Relaxed structures: Ni12AlSi3

In Ni12AlSi3, every Ni atom was replaced by Ru or Pt. Each began in the structure of Ni12AlSi3, and the atoms and the lattice relaxed within its symmetry.

Ni12AlSi3 (P4/mmm), relaxed in PBEsol (our DFT code):
{"group": "P4/mmm", "cell": {"a": 3.475, "c": 13.906}, "sites": [["Al", "1c", 0.5, 0.5, 0], ["Ni", "1a", 0, 0, 0], ["Ni", "1b", 0, 0, 0.5], ["Ni", "2g", 0, 0, 0.2533], ["Ni", "4i", 0, 0.5, 0.1295], ["Ni", "4i", 0, 0.5, 0.3762], ["Si", "1d", 0.5, 0.5, 0.5], ["Si", "2h", 0.5, 0.5, 0.2502]]}

Ni12AlSi3 (P4/mmm), relaxed in LDA (VASP):
{"group": "P4/mmm", "cell": {"a": 3.445, "c": 13.789}, "sites": [["Al", "1c", 0.5, 0.5, 0], ["Ni", "1a", 0, 0, 0], ["Ni", "1b", 0, 0, 0.5], ["Ni", "2g", 0, 0, 0.2531], ["Ni", "4i", 0, 0.5, 0.1293], ["Ni", "4i", 0, 0.5, 0.3761], ["Si", "1d", 0.5, 0.5, 0.5], ["Si", "2h", 0.5, 0.5, 0.2502]]}

Ni12AlSi3 (P4/mmm), relaxed in mBEEF (VASP):
{"group": "P4/mmm", "cell": {"a": 3.464, "c": 13.83}, "sites": [["Al", "1c", 0.5, 0.5, 0], ["Ni", "1a", 0, 0, 0], ["Ni", "1b", 0, 0, 0.5], ["Ni", "2g", 0, 0, 0.2532], ["Ni", "4i", 0, 0.5, 0.1299], ["Ni", "4i", 0, 0.5, 0.3757], ["Si", "1d", 0.5, 0.5, 0.5], ["Si", "2h", 0.5, 0.5, 0.2502]]}

Ni12AlSi3 (P4/mmm), relaxed in HSE06 (our DFT code):
{"group": "P4/mmm", "cell": {"a": 3.473, "c": 13.939}, "sites": [["Al", "1c", 0.5, 0.5, 0], ["Ni", "1a", 0, 0, 0], ["Ni", "1b", 0, 0, 0.5], ["Ni", "2g", 0, 0, 0.2538], ["Ni", "4i", 0, 0.5, 0.13], ["Ni", "4i", 0, 0.5, 0.3765], ["Si", "1d", 0.5, 0.5, 0.5], ["Si", "2h", 0.5, 0.5, 0.2507]]}

Ni12AlSi3 (P4/mmm), relaxed in HSE12 (our DFT code):
{"group": "P4/mmm", "cell": {"a": 3.459, "c": 13.945}, "sites": [["Al", "1c", 0.5, 0.5, 0], ["Ni", "1a", 0, 0, 0], ["Ni", "1b", 0, 0, 0.5], ["Ni", "2g", 0, 0, 0.254], ["Ni", "4i", 0, 0.5, 0.1303], ["Ni", "4i", 0, 0.5, 0.3767], ["Si", "1d", 0.5, 0.5, 0.5], ["Si", "2h", 0.5, 0.5, 0.2513]]}

Ru12AlSi3 (P4/mmm), unstable to distortion according to a learned potential, relaxed in PBEsol (our DFT code):
{"group": "P4/mmm", "cell": {"a": 3.762, "c": 14.964}, "sites": [["Al", "1c", 0.5, 0.5, 0], ["Ru", "1a", 0, 0, 0], ["Ru", "1b", 0, 0, 0.5], ["Ru", "2g", 0, 0, 0.2514], ["Ru", "4i", 0, 0.5, 0.1285], ["Ru", "4i", 0, 0.5, 0.3759], ["Si", "1d", 0.5, 0.5, 0.5], ["Si", "2h", 0.5, 0.5, 0.2528]]}

Ru12AlSi3 (P4/mmm), unstable to distortion according to a learned potential, relaxed in HSE06 (our DFT code):
{"group": "P4/mmm", "cell": {"a": 3.746, "c": 14.987}, "sites": [["Al", "1c", 0.5, 0.5, 0], ["Ru", "1a", 0, 0, 0], ["Ru", "1b", 0, 0, 0.5], ["Ru", "2g", 0, 0, 0.2497], ["Ru", "4i", 0, 0.5, 0.1294], ["Ru", "4i", 0, 0.5, 0.3762], ["Si", "1d", 0.5, 0.5, 0.5], ["Si", "2h", 0.5, 0.5, 0.2552]]}

Ru12AlSi3 (P4/mmm), unstable to distortion according to a learned potential, relaxed in HSE12 (our DFT code):
{"group": "P4/mmm", "cell": {"a": 3.735, "c": 14.992}, "sites": [["Al", "1c", 0.5, 0.5, 0], ["Ru", "1a", 0, 0, 0], ["Ru", "1b", 0, 0, 0.5], ["Ru", "2g", 0, 0, 0.2483], ["Ru", "4i", 0, 0.5, 0.13], ["Ru", "4i", 0, 0.5, 0.3762], ["Si", "1d", 0.5, 0.5, 0.5], ["Si", "2h", 0.5, 0.5, 0.257]]}

Pt12AlSi3 (P4/mmm), unstable to distortion according to a learned potential, relaxed in PBEsol (our DFT code):
{"group": "P4/mmm", "cell": {"a": 3.865, "c": 15.493}, "sites": [["Al", "1c", 0.5, 0.5, 0], ["Pt", "1a", 0, 0, 0], ["Pt", "1b", 0, 0, 0.5], ["Pt", "2g", 0, 0, 0.2528], ["Pt", "4i", 0, 0.5, 0.1271], ["Pt", "4i", 0, 0.5, 0.3766], ["Si", "1d", 0.5, 0.5, 0.5], ["Si", "2h", 0.5, 0.5, 0.2429]]}

Pt12AlSi3 (P4/mmm), unstable to distortion according to a learned potential, relaxed in LDA (VASP):
{"group": "P4/mmm", "cell": {"a": 3.852, "c": 15.439}, "sites": [["Al", "1c", 0.5, 0.5, 0], ["Pt", "1a", 0, 0, 0], ["Pt", "1b", 0, 0, 0.5], ["Pt", "2g", 0, 0, 0.2526], ["Pt", "4i", 0, 0.5, 0.1268], ["Pt", "4i", 0, 0.5, 0.3765], ["Si", "1d", 0.5, 0.5, 0.5], ["Si", "2h", 0.5, 0.5, 0.2429]]}

Pt12AlSi3 (P4/mmm), unstable to distortion according to a learned potential, relaxed in mBEEF (VASP):
{"group": "P4/mmm", "cell": {"a": 3.827, "c": 15.328}, "sites": [["Al", "1c", 0.5, 0.5, 0], ["Pt", "1a", 0, 0, 0], ["Pt", "1b", 0, 0, 0.5], ["Pt", "2g", 0, 0, 0.2528], ["Pt", "4i", 0, 0.5, 0.1274], ["Pt", "4i", 0, 0.5, 0.3766], ["Si", "1d", 0.5, 0.5, 0.5], ["Si", "2h", 0.5, 0.5, 0.2434]]}

Pt12AlSi3 (P4/mmm), unstable to distortion according to a learned potential, relaxed in HSE06 (our DFT code):
{"group": "P4/mmm", "cell": {"a": 3.868, "c": 15.541}, "sites": [["Al", "1c", 0.5, 0.5, 0], ["Pt", "1a", 0, 0, 0], ["Pt", "1b", 0, 0, 0.5], ["Pt", "2g", 0, 0, 0.2535], ["Pt", "4i", 0, 0.5, 0.1275], ["Pt", "4i", 0, 0.5, 0.3772], ["Si", "1d", 0.5, 0.5, 0.5], ["Si", "2h", 0.5, 0.5, 0.2406]]}

Pt12AlSi3 (P4/mmm), unstable to distortion according to a learned potential, relaxed in HSE12 (our DFT code):
{"group": "P4/mmm", "cell": {"a": 3.862, "c": 15.529}, "sites": [["Al", "1c", 0.5, 0.5, 0], ["Pt", "1a", 0, 0, 0], ["Pt", "1b", 0, 0, 0.5], ["Pt", "2g", 0, 0, 0.2537], ["Pt", "4i", 0, 0.5, 0.1276], ["Pt", "4i", 0, 0.5, 0.3773], ["Si", "1d", 0.5, 0.5, 0.5], ["Si", "2h", 0.5, 0.5, 0.2402]]}

Ru12AlSi3 (P4/mmm), held on the lattice of Ni12AlSi3, relaxed in r2SCAN (our DFT code):
{"group": "P4/mmm", "cell": {"a": 3.478, "c": 13.921}, "sites": [["Al", "1c", 0.5, 0.5, 0], ["Ru", "1a", 0, 0, 0], ["Ru", "1b", 0, 0, 0.5], ["Ru", "2g", 0, 0, 0.2506], ["Ru", "4i", 0, 0.5, 0.1267], ["Ru", "4i", 0, 0.5, 0.3754], ["Si", "1d", 0.5, 0.5, 0.5], ["Si", "2h", 0.5, 0.5, 0.2513]]}

Ru12AlSi3 (P4/mmm), held on the lattice of Ni12AlSi3, relaxed in PBEsol (our DFT code):
{"group": "P4/mmm", "cell": {"a": 3.475, "c": 13.906}, "sites": [["Al", "1c", 0.5, 0.5, 0], ["Ru", "1a", 0, 0, 0], ["Ru", "1b", 0, 0, 0.5], ["Ru", "2g", 0, 0, 0.2507], ["Ru", "4i", 0, 0.5, 0.1266], ["Ru", "4i", 0, 0.5, 0.3754], ["Si", "1d", 0.5, 0.5, 0.5], ["Si", "2h", 0.5, 0.5, 0.2513]]}

Ru12AlSi3 (P4/mmm), held on the lattice of Ni12AlSi3, relaxed in HSE06 (our DFT code):
{"group": "P4/mmm", "cell": {"a": 3.473, "c": 13.936}, "sites": [["Al", "1c", 0.5, 0.5, 0], ["Ru", "1a", 0, 0, 0], ["Ru", "1b", 0, 0, 0.5], ["Ru", "2g", 0, 0, 0.2505], ["Ru", "4i", 0, 0.5, 0.1267], ["Ru", "4i", 0, 0.5, 0.3754], ["Si", "1d", 0.5, 0.5, 0.5], ["Si", "2h", 0.5, 0.5, 0.2514]]}

Ru12AlSi3 (P4/mmm), held on the lattice of Ni12AlSi3, relaxed in HSE12 (our DFT code):
{"group": "P4/mmm", "cell": {"a": 3.46, "c": 13.933}, "sites": [["Al", "1c", 0.5, 0.5, 0], ["Ru", "1a", 0, 0, 0], ["Ru", "1b", 0, 0, 0.5], ["Ru", "2g", 0, 0, 0.2505], ["Ru", "4i", 0, 0.5, 0.1267], ["Ru", "4i", 0, 0.5, 0.3754], ["Si", "1d", 0.5, 0.5, 0.5], ["Si", "2h", 0.5, 0.5, 0.2514]]}
